Hexagonal Pr5Co19B6 from first principles

The starting structure is Materials Project mp-542034.

VASP relaxed the atoms and the lattice in PBE, with PBE PAW potentials (B, Co, Pr_3), a 520 eV cutoff, Gaussian smearing of 0.1 eV and 6×6×2 k-points along the computed cell's own vectors. The spins are collinear and spin–orbit coupling is left out, so no moment has an orbital part. An atom's moment is the part within a sphere round it, so the atoms' moments needn't add up to the cell's. In a test, such moments on V to Ni lay typically 0.2 to 0.4 μB from measured ordered moments.

Computing times, on virtual CPUs of a shared Intel Xeon server
Method | k-points | Work | Runs | Total CPU time
PBE (VASP) | 6×6×2 | 1 cell of 30 atoms, relaxed | 3 | 4.6 h
A total includes any relaxation, mostly from another method's geometry, and further runs for band edges, spin states, other properties or references, whose cells and meshes can differ.

The 4f electrons of Pr are frozen in the core, as in Pr³⁺, so no computed moment includes theirs. By Hund's rules the free ion has 3.2 μB, from spin and orbit together, and a crystal's field can lower that. The PBE formation energy is against the pure elements, each relaxed by the same method, and has no fitted corrections. In a test on known compounds, such values lay typically 0.05 eV per atom from measured enthalpies, and over 0.18 in one case of ten. It doesn't show whether the crystal is stable against other compounds.

The crystal is hexagonal, P6/mmm (No. 191), with a = 5.139 Å, c = 16.544 Å. These and the sites are of the conventional cell, and the computed one has 30 atoms.

Element | Site | Position | Spin moment in PBE, without the 4f electrons of Pr (μB)
B | 2d | 1/3, 2/3, 1/2 | −0.05
B | 4h | 1/3, 2/3, 0.0885 | −0.03
Co | 6i | 0, 1/2, 0.4136 | 0.76
Co | 4h | 1/3, 2/3, 0.2943 | 1.67
Co | 6i | 0, 1/2, 0.1742 | 0.72
Co | 3f | 0, 1/2, 0 | 0.15
Pr | 1b | 0, 0, 1/2 | −0.14
Pr | 2e | 0, 0, 0.2955 | −0.15
Pr | 2e | 0, 0, 0.0935 | −0.07

Net spin moment of the 30-atom cell, without the 4f electrons of Pr: PBE gives 14.44 μB
Formation energy: PBE gives −0.230 eV/atom
Volume: PBE gives 12.61 Å³ per atom

In PBE the state given has parallel spins, and no gap or one of under 0.1 eV. Its spins started with sizes of 2.5 μB on Co. The crystal was relaxed from a start with parallel spins. No other order was tried, so the true one is left open. The relaxation kept the symmetry of the atoms and their starting spins. Any distortions of under 0.02 Å were then averaged out.

The measured lattice constant a is 5.1264 Å (Chen et al., 2000), while PBE gives 5.139 Å. The measured lattice constant c is 16.5602 Å (Chen et al., 2000), while PBE gives 16.544 Å. The measured saturation moment per atom is 0.79 μB (quoted by Szajek, 2005; it includes the orbital moment).